Relaxed structures: Sc3Ti5N8

The amount of O in Sc3Ti5N8 was varied, by putting it in place of one N atom (next to 3 Sc and 3 Ti) in cells of 32 and 16 atoms. In each cell the atoms and the lattice relaxed.

Sc3Ti5N8 (R-3m), relaxed in HSE12s:
{"group": "R-3m", "cell": {"a": 6.056, "c": 14.9}, "sites": [["N", "6c", 0, 0, 0.255], ["N", "18h", 0.0062, 0.5031, 0.2531], ["Sc", "9d", 0, 0.5, 0.5], ["Ti", "3a", 0, 0, 0], ["Ti", "3b", 0, 0, 0.5], ["Ti", "9e", 0, 0.5, 0]]}

Sc3Ti5N8 (R-3m), relaxed in HSE06:
{"group": "R-3m", "cell": {"a": 6.072, "c": 14.938}, "sites": [["N", "6c", 0, 0, 0.2549], ["N", "18h", 0.0061, 0.503, 0.253], ["Sc", "9d", 0, 0.5, 0.5], ["Ti", "3a", 0, 0, 0], ["Ti", "3b", 0, 0, 0.5], ["Ti", "9e", 0, 0.5, 0]]}

O substituting for N (next to 3 Sc and 3 Ti) in Sc3Ti5N8 (R-3m), 6.25% O, relaxed in r2SCAN:
{"group": "R3m", "cell": {"a": 6.107, "c": 29.987}, "sites": [["N", "3a", 0, 0, 0.1269], ["N", "3a", 0, 0, 0.3726], ["N", "3a", 0, 0, 0.6269], ["N", "9b", 0.0055, 0.5028, 0.8736], ["N", "9b", 0.0063, 0.5032, 0.3736], ["N", "9b", 0.1688, 0.3375, 0.9596], ["N", "9b", 0.17, 0.3401, 0.4601], ["O", "3a", 0, 0, 0.8737], ["Sc", "9b", 0.0032, 0.5016, 0.2506], ["Sc", "9b", 0.167, 0.3339, 0.0831], ["Ti", "3a", 0, 0, 0.25], ["Ti", "3a", 0, 0, 0.5], ["Ti", "3a", 0, 0, 0.7504], ["Ti", "3a", 0, 0, 0], ["Ti", "9b", 0.1668, 0.3336, 0.3333], ["Ti", "9b", 0.1724, 0.3448, 0.8326]]}

O substituting for N (next to 3 Sc and 3 Ti) in Sc3Ti5N8 (R-3m), 6.25% O, relaxed in PBEsol:
{"group": "R3m", "cell": {"a": 6.064, "c": 29.779}, "sites": [["N", "3a", 0, 0, 0.3731], ["N", "3a", 0, 0, 0.6275], ["N", "3a", 0, 0, 0.873], ["N", "9b", 0.0044, 0.5022, 0.3737], ["N", "9b", 0.0067, 0.5034, 0.8733], ["N", "9b", 0.1695, 0.3389, 0.4597], ["N", "9b", 0.1698, 0.3396, 0.9598], ["O", "3a", 0, 0, 0.1265], ["Sc", "9b", 0.0005, 0.5003, 0.2502], ["Sc", "9b", 0.1682, 0.3364, 0.0828], ["Ti", "3a", 0, 0, 0], ["Ti", "3a", 0, 0, 0.2497], ["Ti", "3a", 0, 0, 0.5], ["Ti", "3a", 0, 0, 0.75], ["Ti", "9b", 0.0003, 0.5001, 0], ["Ti", "9b", 0.0106, 0.5053, 0.5006]]}

O substituting for N (next to 3 Sc and 3 Ti) in Sc3Ti5N8 (R-3m), 6.25% O, relaxed in HSE12s:
{"group": "R3m", "cell": {"a": 6.061, "c": 29.765}, "sites": [["N", "3a", 0, 0, 0.1268], ["N", "3a", 0, 0, 0.3723], ["N", "3a", 0, 0, 0.6271], ["N", "9b", 0.0055, 0.5028, 0.8735], ["N", "9b", 0.007, 0.5035, 0.3735], ["N", "9b", 0.1689, 0.3377, 0.9597], ["N", "9b", 0.1703, 0.3406, 0.4602], ["O", "3a", 0, 0, 0.8736], ["Sc", "9b", 0.0031, 0.5016, 0.2505], ["Sc", "9b", 0.1669, 0.3338, 0.0832], ["Ti", "3a", 0, 0, 0], ["Ti", "3a", 0, 0, 0.2501], ["Ti", "3a", 0, 0, 0.5001], ["Ti", "3a", 0, 0, 0.7501], ["Ti", "9b", 0.1668, 0.3336, 0.3333], ["Ti", "9b", 0.173, 0.346, 0.8327]]}

O substituting for N (next to 3 Sc and 3 Ti) in Sc3Ti5N8 (R-3m), 6.25% O, relaxed in HSE06:
{"group": "R3m", "cell": {"a": 6.077, "c": 29.843}, "sites": [["N", "3a", 0, 0, 0.1268], ["N", "3a", 0, 0, 0.3724], ["N", "3a", 0, 0, 0.627], ["N", "9b", 0.0053, 0.5027, 0.8735], ["N", "9b", 0.0068, 0.5034, 0.3735], ["N", "9b", 0.1688, 0.3375, 0.9597], ["N", "9b", 0.1702, 0.3404, 0.4601], ["O", "3a", 0, 0, 0.8736], ["Sc", "9b", 0.0032, 0.5016, 0.2505], ["Sc", "9b", 0.1669, 0.3338, 0.0832], ["Ti", "3a", 0, 0, 0.0001], ["Ti", "3a", 0, 0, 0.2499], ["Ti", "3a", 0, 0, 0.5001], ["Ti", "3a", 0, 0, 0.7502], ["Ti", "9b", 0.1668, 0.3336, 0.3333], ["Ti", "9b", 0.1732, 0.3463, 0.8327]]}

O substituting for N (next to 3 Sc and 3 Ti) in Sc3Ti5N8 (R-3m), 12.5% O, relaxed in r2SCAN:
{"group": "R3m", "cell": {"a": 6.108, "c": 14.989}, "sites": [["N", "3a", 0, 0, 0.7472], ["N", "9b", 0.0061, 0.5031, 0.2527], ["N", "9b", 0.1693, 0.3386, 0.0803], ["O", "3a", 0, 0, 0.2529], ["Sc", "9b", 0.0026, 0.5013, 0.4991], ["Ti", "3a", 0, 0, 0.0001], ["Ti", "3a", 0, 0, 0.4991], ["Ti", "9b", 0.1726, 0.3452, 0.3349]]}

O substituting for N (next to 3 Sc and 3 Ti) in Sc3Ti5N8 (R-3m), 12.5% O, relaxed in PBEsol:
{"group": "R3m", "cell": {"a": 6.065, "c": 14.886}, "sites": [["N", "3a", 0, 0, 0.253], ["N", "9b", 0.0054, 0.5027, 0.2531], ["N", "9b", 0.1698, 0.3395, 0.0806], ["O", "3a", 0, 0, 0.7468], ["Sc", "9b", 0.1679, 0.3358, 0.8342], ["Ti", "3a", 0, 0, 0.5008], ["Ti", "3a", 0, 0, 0.9999], ["Ti", "9b", 0.0108, 0.5054, 0.9985]]}

O substituting for N (next to 3 Sc and 3 Ti) in Sc3Ti5N8 (R-3m), 12.5% O, relaxed in HSE12s:
{"group": "R3m", "cell": {"a": 6.062, "c": 14.88}, "sites": [["N", "3a", 0, 0, 0.7474], ["N", "9b", 0.0065, 0.5032, 0.2528], ["N", "9b", 0.1695, 0.3389, 0.08], ["O", "3a", 0, 0, 0.253], ["Sc", "9b", 0.0027, 0.5014, 0.499], ["Ti", "3a", 0, 0, 0], ["Ti", "3a", 0, 0, 0.4993], ["Ti", "9b", 0.1732, 0.3464, 0.3349]]}

O substituting for N (next to 3 Sc and 3 Ti) in Sc3Ti5N8 (R-3m), 12.5% O, relaxed in HSE06:
{"group": "R3m", "cell": {"a": 6.079, "c": 14.92}, "sites": [["N", "3a", 0, 0, 0.2525], ["N", "9b", 0.0054, 0.5027, 0.2532], ["N", "9b", 0.1698, 0.3396, 0.0806], ["O", "3a", 0, 0, 0.7471], ["Sc", "9b", 0.1681, 0.3361, 0.8343], ["Ti", "3a", 0, 0, 0], ["Ti", "3a", 0, 0, 0.5006], ["Ti", "9b", 0.0134, 0.5067, 0.9984]]}
